Relaxed structures: SnSi3CGe3

Biaxial strain was applied to SnSi3CGe3 in the (100) plane. Positive strain is tensile. Indices refer to the conventional cell of the ordered crystal (Cm). The atoms and the rest of the lattice relaxed, so that the only stress is the imposed one.

SnSi3CGe3 (Cm), +0.5% biaxial strain in the (100) plane, relaxed in PBEsol (GPAW):
{"group": "Cm", "cell": {"a": 12.537, "b": 3.854, "c": 6.667, "beta": 99.76}, "sites": [["C", "2a", 0.07, 0, 0.7159], ["Ge", "2a", 0.0651, 0.5, 0.1676], ["Ge", "2a", 0.3006, 0, 0.4498], ["Ge", "2a", 0.3124, 0.5, 0.9186], ["Si", "2a", 0.0082, 0, 0.9591], ["Si", "2a", 0.2236, 0, 0.7531], ["Si", "2a", 0.2581, 0.5, 0.2434], ["Sn", "2a", 0.0119, 0.5, 0.5425]]}

SnSi3CGe3 (Cm), +1% biaxial strain in the (100) plane, relaxed in PBEsol (GPAW):
{"group": "Cm", "cell": {"a": 12.515, "b": 3.873, "c": 6.701, "beta": 99.82}, "sites": [["C", "2a", 0.07, 0, 0.7163], ["Ge", "2a", 0.0648, 0.5, 0.1673], ["Ge", "2a", 0.3003, 0, 0.4493], ["Ge", "2a", 0.3122, 0.5, 0.9187], ["Si", "2a", 0.0084, 0, 0.9589], ["Si", "2a", 0.2239, 0, 0.753], ["Si", "2a", 0.2582, 0.5, 0.2436], ["Sn", "2a", 0.0121, 0.5, 0.5429]]}

SnSi3CGe3 (Cm), +1.5% biaxial strain in the (100) plane, relaxed in PBEsol (GPAW):
{"group": "Cm", "cell": {"a": 12.494, "b": 3.893, "c": 6.734, "beta": 99.87}, "sites": [["C", "2a", 0.07, 0, 0.7166], ["Ge", "2a", 0.0646, 0.5, 0.1669], ["Ge", "2a", 0.3, 0, 0.4489], ["Ge", "2a", 0.3119, 0.5, 0.9189], ["Si", "2a", 0.0086, 0, 0.9588], ["Si", "2a", 0.2242, 0, 0.7529], ["Si", "2a", 0.2584, 0.5, 0.2438], ["Sn", "2a", 0.0123, 0.5, 0.5432]]}

SnSi3CGe3 (Cm), +1.5% biaxial strain in the (100) plane, other dimensions held, relaxed in PBEsol (GPAW):
{"group": "Cm", "cell": {"a": 12.564, "b": 3.893, "c": 6.734, "beta": 99.85}, "sites": [["C", "2a", 0.0702, 0, 0.7167], ["Ge", "2a", 0.0649, 0.5, 0.1668], ["Ge", "2a", 0.3002, 0, 0.4493], ["Ge", "2a", 0.312, 0.5, 0.919], ["Si", "2a", 0.0085, 0, 0.9586], ["Si", "2a", 0.2239, 0, 0.753], ["Si", "2a", 0.2581, 0.5, 0.2437], ["Sn", "2a", 0.0121, 0.5, 0.5429]]}
